Relaxed structures: Ga2PSb

Biaxial strain was applied to Ga2PSb in the (0001) plane. Positive strain is tensile. Indices refer to the conventional cell of the ordered crystal (R3m). On the cubic axes of the simpler crystal in which P and Sb aren't told apart, (0001) is of the type {111}. The atoms and the rest of the lattice relaxed, so that the only stress is the imposed one.

Ga2PSb (R3m), relaxed in LDA (CP2K):
{"group": "R3m", "cell": {"a": 4.054, "c": 19.934}, "sites": [["Ga", "3a", 0, 0, 0.007], ["Ga", "3a", 0, 0, 0.4923], ["P", "3a", 0, 0, 0.3751], ["Sb", "3a", 0, 0, 0.8755]]}

Ga2PSb (R3m), -1% biaxial strain in the (0001) plane, relaxed in r2SCAN (VASP):
{"group": "R3m", "cell": {"a": 4.056, "c": 20.237}, "sites": [["Ga", "3a", 0, 0, 0.0068], ["Ga", "3a", 0, 0, 0.4918], ["P", "3a", 0, 0, 0.3755], ["Sb", "3a", 0, 0, 0.8759]]}

Ga2PSb (R3m), -1% biaxial strain in the (0001) plane, relaxed in PBEsol (VASP):
{"group": "R3m", "cell": {"a": 4.042, "c": 20.193}, "sites": [["Ga", "3a", 0, 0, 0.5085], ["Ga", "3a", 0, 0, 0.993], ["P", "3a", 0, 0, 0.6247], ["Sb", "3a", 0, 0, 0.1238]]}

Ga2PSb (R3m), -1% biaxial strain in the (0001) plane, relaxed in revTPSS (VASP):
{"group": "R3m", "cell": {"a": 4.057, "c": 20.256}, "sites": [["Ga", "3a", 0, 0, 0.0067], ["Ga", "3a", 0, 0, 0.4918], ["P", "3a", 0, 0, 0.3754], ["Sb", "3a", 0, 0, 0.8761]]}

Ga2PSb (R3m), -1% biaxial strain in the (0001) plane, relaxed in LDA (CP2K):
{"group": "R3m", "cell": {"a": 4.014, "c": 20.027}, "sites": [["Ga", "3a", 0, 0, 0.0068], ["Ga", "3a", 0, 0, 0.4919], ["P", "3a", 0, 0, 0.3754], ["Sb", "3a", 0, 0, 0.876]]}

Ga2PSb (R3m), -2% biaxial strain in the (0001) plane, relaxed in r2SCAN (VASP):
{"group": "R3m", "cell": {"a": 4.015, "c": 20.329}, "sites": [["Ga", "3a", 0, 0, 0.5087], ["Ga", "3a", 0, 0, 0.9934], ["P", "3a", 0, 0, 0.6243], ["Sb", "3a", 0, 0, 0.1236]]}

Ga2PSb (R3m), -2% biaxial strain in the (0001) plane, relaxed in PBEsol (VASP):
{"group": "R3m", "cell": {"a": 4.001, "c": 20.293}, "sites": [["Ga", "3a", 0, 0, 0.0068], ["Ga", "3a", 0, 0, 0.491], ["P", "3a", 0, 0, 0.3755], ["Sb", "3a", 0, 0, 0.8767]]}

Ga2PSb (R3m), -2% biaxial strain in the (0001) plane, relaxed in revTPSS (VASP):
{"group": "R3m", "cell": {"a": 4.016, "c": 20.352}, "sites": [["Ga", "3a", 0, 0, 0.0065], ["Ga", "3a", 0, 0, 0.4913], ["P", "3a", 0, 0, 0.3756], ["Sb", "3a", 0, 0, 0.8766]]}

Ga2PSb (R3m), -2% biaxial strain in the (0001) plane, relaxed in LDA (CP2K):
{"group": "R3m", "cell": {"a": 3.973, "c": 20.124}, "sites": [["Ga", "3a", 0, 0, 0.5086], ["Ga", "3a", 0, 0, 0.9934], ["P", "3a", 0, 0, 0.6244], ["Sb", "3a", 0, 0, 0.1235]]}

Ga2PSb (R3m), -3% biaxial strain in the (0001) plane, relaxed in r2SCAN (VASP):
{"group": "R3m", "cell": {"a": 3.974, "c": 20.424}, "sites": [["Ga", "3a", 0, 0, 0.0064], ["Ga", "3a", 0, 0, 0.4909], ["P", "3a", 0, 0, 0.3759], ["Sb", "3a", 0, 0, 0.8768]]}

Ga2PSb (R3m), -3% biaxial strain in the (0001) plane, relaxed in PBEsol (VASP):
{"group": "R3m", "cell": {"a": 3.961, "c": 20.401}, "sites": [["Ga", "3a", 0, 0, 0.5095], ["Ga", "3a", 0, 0, 0.9935], ["P", "3a", 0, 0, 0.6242], ["Sb", "3a", 0, 0, 0.1228]]}

Ga2PSb (R3m), -3% biaxial strain in the (0001) plane, relaxed in revTPSS (VASP):
{"group": "R3m", "cell": {"a": 3.975, "c": 20.454}, "sites": [["Ga", "3a", 0, 0, 0.0063], ["Ga", "3a", 0, 0, 0.4907], ["P", "3a", 0, 0, 0.3758], ["Sb", "3a", 0, 0, 0.8771]]}

Ga2PSb (R3m), -3% biaxial strain in the (0001) plane, relaxed in LDA (CP2K):
{"group": "R3m", "cell": {"a": 3.933, "c": 20.23}, "sites": [["Ga", "3a", 0, 0, 0.0063], ["Ga", "3a", 0, 0, 0.4909], ["P", "3a", 0, 0, 0.3758], ["Sb", "3a", 0, 0, 0.877]]}

Ga2PSb (R3m), -3% biaxial strain in the (0001) plane, other dimensions held, relaxed in r2SCAN (VASP):
{"group": "R3m", "cell": {"a": 3.974, "c": 20.152}, "sites": [["Ga", "3a", 0, 0, 0.0066], ["Ga", "3a", 0, 0, 0.4911], ["P", "3a", 0, 0, 0.3756], ["Sb", "3a", 0, 0, 0.8767]]}

Ga2PSb (R3m), -3% biaxial strain in the (0001) plane, other dimensions held, relaxed in PBEsol (VASP):
{"group": "R3m", "cell": {"a": 3.961, "c": 20.099}, "sites": [["Ga", "3a", 0, 0, 0.5092], ["Ga", "3a", 0, 0, 0.9931], ["P", "3a", 0, 0, 0.6247], ["Sb", "3a", 0, 0, 0.123]]}

Ga2PSb (R3m), -3% biaxial strain in the (0001) plane, other dimensions held, relaxed in revTPSS (VASP):
{"group": "R3m", "cell": {"a": 3.975, "c": 20.161}, "sites": [["Ga", "3a", 0, 0, 0.0066], ["Ga", "3a", 0, 0, 0.491], ["P", "3a", 0, 0, 0.3754], ["Sb", "3a", 0, 0, 0.8769]]}

Ga2PSb (R3m), -3% biaxial strain in the (0001) plane, other dimensions held, relaxed in LDA (CP2K):
{"group": "R3m", "cell": {"a": 3.933, "c": 19.936}, "sites": [["Ga", "3a", 0, 0, 0.0066], ["Ga", "3a", 0, 0, 0.4912], ["P", "3a", 0, 0, 0.3754], ["Sb", "3a", 0, 0, 0.8768]]}
